Relaxed structures: InGaP2

In InGaP2, every Ga atom was replaced by B or Al. Each began in the structure of InGaP2, and the atoms and the lattice relaxed within its symmetry.

InBP2 (P3m1), relaxed in PBE (VASP):
{"group": "P3m1", "cell": {"a": 3.681, "c": 18.867}, "sites": [["B", "1a", 0, 0, 0.7996], ["B", "1b", "1/3", "2/3", 0.5277], ["B", "1c", "2/3", "1/3", 0.6639], ["In", "1a", 0, 0, 0.3604], ["In", "1b", "1/3", "2/3", 0.9659], ["In", "1c", "2/3", "1/3", 0.1632], ["P", "1a", 0, 0, 0.2279], ["P", "1a", 0, 0, 0.6957], ["P", "1b", "1/3", "2/3", 0.4242], ["P", "1b", "1/3", "2/3", 0.8307], ["P", "1c", "2/3", "1/3", 0.0306], ["P", "1c", "2/3", "1/3", 0.5601]]}

InAlP2 (P3m1), relaxed in PBE (VASP):
{"group": "P3m1", "cell": {"a": 4.048, "c": 19.897}, "sites": [["Al", "1a", 0, 0, 0.8233], ["Al", "1b", "1/3", "2/3", 0.51], ["Al", "1c", "2/3", "1/3", 0.6664], ["In", "1a", 0, 0, 0.3429], ["In", "1b", "1/3", "2/3", 0.9893], ["In", "1c", "2/3", "1/3", 0.1663], ["P", "1a", 0, 0, 0.2142], ["P", "1a", 0, 0, 0.7032], ["P", "1b", "1/3", "2/3", 0.3909], ["P", "1b", "1/3", "2/3", 0.8596], ["P", "1c", "2/3", "1/3", 0.0375], ["P", "1c", "2/3", "1/3", 0.5464]]}

InAlP2 (P3m1), held on the lattice of InGaP2, relaxed in PBE (VASP):
{"group": "P3m1", "cell": {"a": 4.054, "c": 19.929}, "sites": [["Al", "1a", 0, 0, 0.8233], ["Al", "1b", "1/3", "2/3", 0.5099], ["Al", "1c", "2/3", "1/3", 0.6664], ["In", "1a", 0, 0, 0.343], ["In", "1b", "1/3", "2/3", 0.9894], ["In", "1c", "2/3", "1/3", 0.1663], ["P", "1a", 0, 0, 0.2142], ["P", "1a", 0, 0, 0.7033], ["P", "1b", "1/3", "2/3", 0.3909], ["P", "1b", "1/3", "2/3", 0.8596], ["P", "1c", "2/3", "1/3", 0.0375], ["P", "1c", "2/3", "1/3", 0.5464]]}
